Relaxed structures: SnGeS4

In SnGeS4, every Ge atom was replaced by Si or Pb. Each began in the structure of SnGeS4, and the atoms and the lattice relaxed within its symmetry.

SnPbS4 (I-4), relaxed in PBEsol (GPAW):
{"group": "I-4", "cell": {"a": 5.545, "c": 10.678}, "sites": [["Pb", "2a", 0, 0, 0], ["S", "8g", 0.2235, 0.7606, 0.3717], ["Sn", "2d", 0, 0.5, 0.75]]}

SnSiS4 (I-4), held on the lattice of SnGeS4, relaxed in PBEsol (GPAW):
{"group": "I-4", "cell": {"a": 5.691, "c": 9.421}, "sites": [["S", "8g", 0.22, 0.2354, 0.117], ["Si", "2a", 0, 0, 0], ["Sn", "2d", 0, 0.5, 0.75]]}
